Computed properties of BaPd2PAs (P4/mmm)

The starting structure is that of BaPd2As2 (P4/mmm), with 1/2 of the As replaced by P in one ordered arrangement.

We optimised the atoms and lattice with plane-wave PBEsol in VASP, keeping the symmetry. For comparison we relaxed it with the machine-learned potential PET-OMAD-S.

Computing times, on virtual CPUs of a shared server
Method | k-points | One run
PBEsol (VASP) | 7×7×3 | 2.2 min on 1 CPU
PET-OMAD-S | n/a | under 1 s on 1 CPU
One run is the wall time to compute the 10-atom cell from scratch, at fixed geometry with those k-points, plus any analysis of its bands, orbitals and charges, which differs between methods.

The density of states is a broadened average over interpolated bands, and can be 20% or more from the value at the Fermi level itself. The orbitals' densities at the program's own Fermi level add up to more than the PBEsol density of states. Two such values in three are over 10% too low, and some by half. The formation energy's elemental references include orthorhombic P. The k-mesh alone can make changes of about 3% in the density of states, so its trend here is hardly resolved.

Tetragonal, P4/mmm (No. 123), with a = 4.265 Å, c = 11.429 Å
P 2h (1/2, 1/2, 0.3954)
As 2h (1/2, 1/2, 0.1192)
Pd 2f (0, 1/2, 0), 2e (0, 1/2, 1/2)
Ba 2g (0, 0, 0.2547)

Property | PBEsol | PET-OMAD-S
Formation energy (eV/atom) | −0.791 | −0.791
Bulk modulus (GPa) | 67 | 58
Density of states within 0.4 eV of E_F (states/eV per atom) | 0.44 | n/a
Shear modulus (GPa) | 28 | 29

At 0 K, PBEsol finds no imaginary vibration at the zone centre.